Relaxed structures: Ta3Cu2

In Ta3Cu2, every Cu atom was replaced by Li or Ni. Each began in the structure of Ta3Cu2, and the atoms and the lattice relaxed within its symmetry.

Ta3Cu2 (I4/mmm), relaxed in BEEF-vdW (VASP):
{"group": "I4/mmm", "cell": {"a": 3.297, "c": 14.772}, "sites": [["Cu", "4e", 0, 0, 0.2072], ["Ta", "2a", 0, 0, 0], ["Ta", "4e", 0, 0, 0.3922]]}

Ta3Cu2 (I4/mmm), relaxed in optB86b-vdW (VASP):
{"group": "I4/mmm", "cell": {"a": 3.271, "c": 14.6}, "sites": [["Cu", "4e", 0, 0, 0.2077], ["Ta", "2a", 0, 0, 0], ["Ta", "4e", 0, 0, 0.3915]]}

Ta3Cu2 (I4/mmm), relaxed in HISS (our DFT code):
{"group": "I4/mmm", "cell": {"a": 3.256, "c": 14.734}, "sites": [["Cu", "4e", 0, 0, 0.2081], ["Ta", "2a", 0, 0, 0], ["Ta", "4e", 0, 0, 0.3906]]}

Ta3Li2 (I4/mmm), relaxed in PBEsol (our DFT code):
{"group": "I4/mmm", "cell": {"a": 3.318, "c": 15.592}, "sites": [["Li", "4e", 0, 0, 0.2061], ["Ta", "2a", 0, 0, 0], ["Ta", "4e", 0, 0, 0.4071]]}

Ta3Li2 (I4/mmm), relaxed in optB86b-vdW (VASP):
{"group": "I4/mmm", "cell": {"a": 3.338, "c": 15.605}, "sites": [["Li", "4e", 0, 0, 0.2064], ["Ta", "2a", 0, 0, 0], ["Ta", "4e", 0, 0, 0.4065]]}

Ta3Li2 (I4/mmm), relaxed in HSE06 (our DFT code):
{"group": "I4/mmm", "cell": {"a": 3.349, "c": 15.537}, "sites": [["Li", "4e", 0, 0, 0.2059], ["Ta", "2a", 0, 0, 0], ["Ta", "4e", 0, 0, 0.4066]]}

Ta3Li2 (I4/mmm), relaxed in HISS (our DFT code):
{"group": "I4/mmm", "cell": {"a": 3.35, "c": 15.567}, "sites": [["Li", "4e", 0, 0, 0.2053], ["Ta", "2a", 0, 0, 0], ["Ta", "4e", 0, 0, 0.4071]]}

Ta3Ni2 (I4/mmm), relaxed in BEEF-vdW (VASP):
{"group": "I4/mmm", "cell": {"a": 3.188, "c": 15.205}, "sites": [["Ni", "4e", 0, 0, 0.2055], ["Ta", "2a", 0, 0, 0], ["Ta", "4e", 0, 0, 0.3819]]}

Ta3Ni2 (I4/mmm), relaxed in optB86b-vdW (VASP):
{"group": "I4/mmm", "cell": {"a": 3.168, "c": 15.018}, "sites": [["Ni", "4e", 0, 0, 0.2056], ["Ta", "2a", 0, 0, 0], ["Ta", "4e", 0, 0, 0.3816]]}

Ta3Ni2 (I4/mmm), relaxed in HISS (our DFT code):
{"group": "I4/mmm", "cell": {"a": 3.126, "c": 15.357}, "sites": [["Ni", "4e", 0, 0, 0.2064], ["Ta", "2a", 0, 0, 0], ["Ta", "4e", 0, 0, 0.3767]]}

Ta3Li2 (I4/mmm), held on the lattice of Ta3Cu2, relaxed in r2SCAN (our DFT code):
{"group": "I4/mmm", "cell": {"a": 3.259, "c": 14.655}, "sites": [["Li", "4e", 0, 0, 0.2087], ["Ta", "2a", 0, 0, 0], ["Ta", "4e", 0, 0, 0.3992]]}

Ta3Li2 (I4/mmm), held on the lattice of Ta3Cu2, relaxed in PBEsol (our DFT code):
{"group": "I4/mmm", "cell": {"a": 3.247, "c": 14.517}, "sites": [["Li", "4e", 0, 0, 0.2089], ["Ta", "2a", 0, 0, 0], ["Ta", "4e", 0, 0, 0.3996]]}

Ta3Li2 (I4/mmm), held on the lattice of Ta3Cu2, relaxed in optB86b-vdW (VASP):
{"group": "I4/mmm", "cell": {"a": 3.27, "c": 14.6}, "sites": [["Li", "4e", 0, 0, 0.2088], ["Ta", "2a", 0, 0, 0], ["Ta", "4e", 0, 0, 0.3994]]}

Ta3Li2 (I4/mmm), held on the lattice of Ta3Cu2, relaxed in HSE06 (our DFT code):
{"group": "I4/mmm", "cell": {"a": 3.273, "c": 14.664}, "sites": [["Li", "4e", 0, 0, 0.2085], ["Ta", "2a", 0, 0, 0], ["Ta", "4e", 0, 0, 0.4001]]}

Ta3Li2 (I4/mmm), held on the lattice of Ta3Cu2, relaxed in HISS (our DFT code):
{"group": "I4/mmm", "cell": {"a": 3.257, "c": 14.733}, "sites": [["Li", "4e", 0, 0, 0.2087], ["Ta", "2a", 0, 0, 0], ["Ta", "4e", 0, 0, 0.3996]]}
